Relaxed structures: Ti2SiGe

Biaxial strain was applied to Ti2SiGe in the (001) plane. Positive strain is tensile. Indices refer to the conventional cell of the ordered crystal (C2/m). The atoms and the rest of the lattice relaxed, so that the only stress is the imposed one.

Ti2SiGe (C2/m), relaxed in PBE:
{"group": "C2/m", "cell": {"a": 4.438, "b": 3.679, "c": 7.599, "beta": 95.3}, "sites": [["Ge", "2d", 0, 0.5, 0.5], ["Si", "2b", 0, 0.5, 0], ["Ti", "4i", 0.0045, 0, 0.2403]]}

Ti2SiGe (C2/m), -1.2% biaxial strain in the (001) plane, relaxed in PBE:
{"group": "C2/m", "cell": {"a": 4.385, "b": 3.634, "c": 7.673, "beta": 94.78}, "sites": [["Ge", "2a", 0, 0, 0], ["Si", "2c", 0, 0, 0.5], ["Ti", "4i", 0.005, 0.5, 0.7406]]}

Ti2SiGe (C2/m), +1.2% biaxial strain in the (001) plane, relaxed in PBE:
{"group": "C2/m", "cell": {"a": 4.492, "b": 3.723, "c": 7.524, "beta": 95.88}, "sites": [["Ge", "2d", 0, 0.5, 0.5], ["Si", "2b", 0, 0.5, 0], ["Ti", "4i", 0.0044, 0, 0.2401]]}

Ti2SiGe (C2/m), +2.4% biaxial strain in the (001) plane, relaxed in PBE:
{"group": "C2/m", "cell": {"a": 4.545, "b": 3.767, "c": 7.442, "beta": 96.53}, "sites": [["Ge", "2d", 0, 0.5, 0.5], ["Si", "2b", 0, 0.5, 0], ["Ti", "4i", 0.0046, 0, 0.2399]]}

Ti2SiGe (C2/m), +2.4% biaxial strain in the (001) plane, other dimensions held, relaxed in PBE:
{"group": "C2/m", "cell": {"a": 4.545, "b": 3.767, "c": 7.601, "beta": 95.46}, "sites": [["Ge", "2d", 0, 0.5, 0.5], ["Si", "2b", 0, 0.5, 0], ["Ti", "4i", 0.0049, 0, 0.2395]]}
